Crystal record: HfWFe4 (P63mc)

The starting structure is that of TaCr2 (P6_3/mmc), with Ta replaced by equal parts of Hf and W and Cr replaced by Fe in one ordered arrangement.

We optimised the atoms and lattice with plane-wave PBEsol, keeping the symmetry. We then ran r2SCAN on the result. For comparison we relaxed it with the machine-learned potential PET-OMat-S.

Computing times, on virtual CPUs of a shared Intel Xeon (Granite Rapids) server
Method | k-points | One run
PBEsol | 8×8×4 | 98 s on 8 CPUs
r2SCAN | 8×8×4 | 4.3 min on 2 CPUs
PET-OMat-S | n/a | under 1 s on 1 CPU
One run is the wall time to compute the 12-atom cell from scratch, at fixed geometry with those k-points, plus any analysis of its bands, orbitals and charges, which differs between methods.

The density of states is a broadened average over interpolated bands, and can be 20% or more from the value at the Fermi level itself. Bulk HfWFe4 was computed with parallel spins. At its relaxed geometry under PBEsol, the lower of two antiparallel starts ends within 15 meV per magnetic atom, so the true order is left open.

data_HfWFe4
_symmetry_space_group_name_H-M 'P63mc'
_symmetry_Int_Tables_number 186
_cell_length_a 4.705
_cell_length_b 4.705
_cell_length_c 7.785
_cell_angle_alpha 90
_cell_angle_beta 90
_cell_angle_gamma 120
loop_
_atom_site_label
_atom_site_fract_x
_atom_site_fract_y
_atom_site_fract_z
Fe1 0.3415 0.1708 0.2479
Fe2 0 0 0.498
Hf1 0.3333 0.6667 0.4368
W1 0.3333 0.6667 0.0714

Property | Method and value
Formation energy (eV/atom) | PET-OMat-S gives −0.118
Spin moment per atom (μB) | r2SCAN gives 1.36
Volume per atom (Å³) | PET-OMat-S gives 12.99
Bulk modulus (GPa) | PET-OMat-S gives 145
Density of states within 0.4 eV of E_F (states/eV per atom) | r2SCAN gives 0.92

At 0 K, PET-OMat-S finds no imaginary vibration in a supercell of 48 atoms.